Computed properties of NaMgBi (F-43m)

NaMgBi was built from NaMgAs (F-43m) by replacing As by Bi.

How was it computed?
r2SCAN: meta-GGA DFT (VASP), gave the structure
PBEsol: plane-wave DFT (VASP), relaxed for itself
PET-OMAD-S+D3(BJ): machine-learned potential, relaxed for itself
mTASK: meta-GGA DFT (VASP), at the r2SCAN geometry

Computing times, on virtual CPUs of a shared Intel Xeon server
Method | k-points | One run
r2SCAN (VASP) | 7×7×7 | not given
PBEsol (VASP) | 7×7×7 | not given
mTASK (VASP) | 7×7×7 | not given
rSCAN (GPAW) | 7×7×7 | 62 s on 2 CPUs
HSE06 (VASP) | 4×4×4 | not given
r2SCAN0 (VASP) | 4×4×4 | not given
PET-OMAD-S+D3(BJ) | n/a | under 1 s on 1 CPU
One run is the wall time to compute the 3-atom cell from scratch, at fixed geometry with those k-points, plus any analysis of its bands, orbitals and charges, which differs between methods.

Spin-orbit coupling is left out of the properties listed below, though the crystal holds Bi. mTASK is a more strongly nonlocal form of the meta-GGA TASK, made for the gaps of low-dimensional materials.

Where are the atoms?
The crystal is cubic (F-43m). Its primitive cell in JSON:
{"lattice_angstrom": [[0.0, 3.5322, 3.5322], [3.5322, 0.0, 3.5322], [3.5322, 3.5322, 0.0]], "species": ["Na", "Mg", "Bi"], "fractional": [[0.0, 0.0, 0.0], [0.5, 0.5, 0.5], [0.75, 0.75, 0.75]]}

What does the calculation predict?
Property | r2SCAN | PBEsol | PET-OMAD-S+D3(BJ) | mTASK
Band gap (eV) | 0.57 | 0.02 | n/a | 1.83
Formation energy (eV/atom) | −0.464 | −0.333 | −0.327 | n/a
Volume per atom (Å³) | 29.38 | 29.37 | 27.70 | n/a
Bulk modulus (GPa) | n/a | 30 | 31 | n/a
Harmonic-mean electron mass (m_e) | 0.043 | n/a | n/a | 0.103
Harmonic-mean hole mass (m_e) | 0.12 | n/a | n/a | 0.26
Shear modulus (GPa) | n/a | 17 | 17 | n/a

In r2SCAN the gap is direct; the valence edge is mainly Bi p; the conduction edge is mainly Bi s and Mg s.

What has been measured?
A sample of this composition has been made, with a cell that fits P4/nmm (Yamada et al., 2021).

What is known of its stability?
At 0 K, PBEsol finds no imaginary vibration at the zone centre.